Relaxed structures: CaInBr3

In CaInBr3, every Br atom was replaced by Cl or I. Each began in the structure of CaInBr3, and the atoms and the lattice relaxed within its symmetry.

CaInBr3 (Cmcm), relaxed in r2SCAN (our DFT code):
{"group": "Cmcm", "cell": {"a": 4.256, "b": 14.143, "c": 10.905}, "sites": [["Br", "4c", 0, 0.0674, 0.25], ["Br", "8f", 0, 0.365, 0.046], ["Ca", "4a", 0, 0, 0], ["In", "4c", 0, 0.2641, 0.75]]}

CaInBr3 (Cmcm), relaxed in LDA (GPAW):
{"group": "Cmcm", "cell": {"a": 4.137, "b": 13.454, "c": 10.542}, "sites": [["Br", "4c", 0, 0.0709, 0.25], ["Br", "8f", 0, 0.3603, 0.0476], ["Ca", "4a", 0, 0, 0], ["In", "4c", 0, 0.2564, 0.75]]}

CaInCl3 (Cmcm), relaxed in PBEsol (our DFT code):
{"group": "Cmcm", "cell": {"a": 4.018, "b": 13.282, "c": 10.22}, "sites": [["Ca", "4a", 0, 0, 0], ["Cl", "4c", 0, 0.0662, 0.25], ["Cl", "8f", 0, 0.3659, 0.042], ["In", "4c", 0, 0.2628, 0.75]]}

CaInCl3 (Cmcm), relaxed in LDA (GPAW):
{"group": "Cmcm", "cell": {"a": 3.953, "b": 12.791, "c": 10.066}, "sites": [["Ca", "4a", 0, 0, 0], ["Cl", "4c", 0, 0.0665, 0.25], ["Cl", "8f", 0, 0.3621, 0.0418], ["In", "4c", 0, 0.2581, 0.75]]}

CaInI3 (Cmcm), relaxed in r2SCAN (our DFT code):
{"group": "Cmcm", "cell": {"a": 4.561, "b": 15.112, "c": 11.676}, "sites": [["Ca", "4a", 0, 0, 0], ["I", "4c", 0, 0.0738, 0.25], ["I", "8f", 0, 0.3628, 0.0532], ["In", "4c", 0, 0.2608, 0.75]]}

CaInI3 (Cmcm), relaxed in PBEsol (our DFT code):
{"group": "Cmcm", "cell": {"a": 4.48, "b": 14.73, "c": 11.395}, "sites": [["Ca", "4a", 0, 0, 0], ["I", "4c", 0, 0.0766, 0.25], ["I", "8f", 0, 0.3599, 0.0536], ["In", "4c", 0, 0.2556, 0.75]]}

CaInI3 (Cmcm), relaxed in LDA (CP2K):
{"group": "Cmcm", "cell": {"a": 4.434, "b": 14.519, "c": 11.261}, "sites": [["Ca", "4a", 0, 0, 0], ["I", "4c", 0, 0.0767, 0.25], ["I", "8f", 0, 0.3589, 0.0537], ["In", "4c", 0, 0.2562, 0.75]]}

CaInCl3 (Cmcm), held on the lattice of CaInBr3, relaxed in r2SCAN (our DFT code):
{"group": "Cmcm", "cell": {"a": 4.256, "b": 14.143, "c": 10.907}, "sites": [["Ca", "4a", 0, 0, 0], ["Cl", "4c", 0, 0.0505, 0.25], ["Cl", "8f", 0, 0.3749, 0.019], ["In", "4c", 0, 0.2961, 0.75]]}

CaInCl3 (Cmcm), held on the lattice of CaInBr3, relaxed in PBEsol (our DFT code):
{"group": "Cmcm", "cell": {"a": 4.201, "b": 13.831, "c": 10.713}, "sites": [["Ca", "4a", 0, 0, 0], ["Cl", "4c", 0, 0.0537, 0.25], ["Cl", "8f", 0, 0.373, 0.0219], ["In", "4c", 0, 0.2915, 0.75]]}

CaInCl3 (Cmcm), held on the lattice of CaInBr3, relaxed in LDA (CP2K):
{"group": "Cmcm", "cell": {"a": 4.162, "b": 13.514, "c": 10.593}, "sites": [["Ca", "4a", 0, 0, 0], ["Cl", "4c", 0, 0.0588, 0.25], ["Cl", "8f", 0, 0.3698, 0.025], ["In", "4c", 0, 0.2827, 0.75]]}
